Orthorhombic TaMo7 from first principles

The starting structure is a calculated one from the Alexandria database (agm003264789).

How was it computed?
The geometry is from r2SCAN (500 eV cutoff) under symmetry constraints. Values from the hybrid HSE06 follow a separate relaxation.

Computing times, on virtual CPUs of a shared AMD EPYC server
Method | k-points | One run
r2SCAN | 8×8×9 | 72 s on 1 CPU
r2SCAN+D3(BJ)-ATM | 8×8×9 | 47 s on 1 CPU
HSE06 | 7×7×7 | 69 s on 8 CPUs
HISS | 7×7×7 | 73 s on 6 CPUs
One run is the wall time to compute the 8-atom cell from scratch, at fixed geometry with those k-points, plus any analysis of its bands, orbitals and charges, which differs between methods.

The resistivity is only the part that phonons cause in a perfect, ordered crystal, by the Boltzmann equation with harmonic phonons and no thermal expansion. In tests, half of 74 compounds measured 1.1 to 2 times r2SCAN's value, or 1.2 to 2.1 times PBEsol's, in part from their defects. A quarter measured more, carbides often several times as much, and a few about a third less than was computed. Spin-orbit coupling is left out, and can matter with Ta: in tests with Ta, W, Re, Ir and Pt, leaving it out put the resistivity 4 to 36% low. The mean over directions is the inverse of the mean conductivity, and is near a polycrystal's value. HSE06 tends to make a metal's bands too wide and its moments too large, so a GGA is often nearer to measurement.

Where are the atoms?
data_TaMo7
_symmetry_space_group_name_H-M 'Cmmm'
_symmetry_Int_Tables_number 65
_cell_length_a 6.33
_cell_length_b 8.973
_cell_length_c 4.476
_cell_angle_alpha 90
_cell_angle_beta 90
_cell_angle_gamma 90
loop_
_atom_site_label
_atom_site_fract_x
_atom_site_fract_y
_atom_site_fract_z
Mo1 0 0.5 0
Mo2 0.25 0.25 0
Mo3 0.2531 0 0.5
Mo4 0 0.2489 0.5
Ta1 0 0 0

What does the calculation predict?
Property | r2SCAN | HSE06
Formation energy (eV/atom) | −0.067 | −0.070
Volume per atom (Å³) | 15.89 | 15.69
Resistivity from phonons at 300 K (mean over directions), in μΩ cm | 5.15 | n/a

It has no band gap in r2SCAN, and the states at the Fermi level are mainly Mo d. It has none in HSE06 or HISS either.

What is known of its stability?
At 0 K, r2SCAN finds no imaginary vibration in a supercell of 96 atoms.